Monoclinic Ba3Pd2Zn4 from first principles

The starting structure is a calculated one from the Alexandria database (agm005611882).

Structure relaxed by r2SCAN in our DFT code. Also run on that structure: the hybrid HSE06 (our DFT code). Relaxed separately: PBEsol (our DFT code) and the machine-learned potential PET-OMat-S.

Computing times, on virtual CPUs of a shared AMD EPYC server
Method | k-points | One run
r2SCAN (our DFT code) | 8×8×4 | 2.6 min on 1 CPU
r2SCAN (VASP) | 8×8×4 | not given
PBEsol (our DFT code) | 8×8×4 | 83 s on 1 CPU
MVS (VASP) | 8×8×4 | not given
r2SCAN+SOC (our DFT code) | 8×8×4 | 98 s on 4 CPUs
HSE06 (our DFT code) | 8×8×4 | 2.1 min on 12 CPUs
PET-OMat-S | n/a | under 1 s on 1 CPU
One run is the wall time to compute the 9-atom cell from scratch, at fixed geometry with those k-points, plus any analysis of its bands, orbitals and charges, which differs between methods.

HSE06 tends to make a metal's bands too wide and its moments too large, so a GGA is often nearer to measurement. The density of states is a broadened average over interpolated bands, and can be 20% or more from the value at the Fermi level itself.

Monoclinic, C2/m (No. 12), with a = 12.174 Å, b = 4.478 Å, c = 9.114 Å, β = 100.2°
Zn 4i (0.0533, 0, 0.381), 4i (0.7231, 0, 0.061)
Pd 4i (0.6115, 0, 0.276)
Ba 2a (0, 0, 0), 4i (0.3312, 0, 0.340)

Property | r2SCAN | HSE06 | PBEsol | PET-OMat-S
Formation energy (eV/atom) | −0.412 | n/a | −0.356 | −0.411
Volume per atom (Å³) | 27.16 | n/a | 25.85 | 27.99
Bulk modulus (GPa) | n/a | n/a | 41 | 34
Density of states at E_F (states/eV per atom) | 0.64 | 0.55 | 0.63 | n/a
Shear modulus (GPa) | n/a | n/a | 12 | 11
Debye temperature from elasticity (K) | n/a | n/a | 159 | 153
Highest phonon at Γ (cm⁻¹) | n/a | n/a | 169 | 149

It has no band gap in r2SCAN. It has none in HSE06 either.

At 0 K, PBEsol finds no imaginary vibration at the zone centre.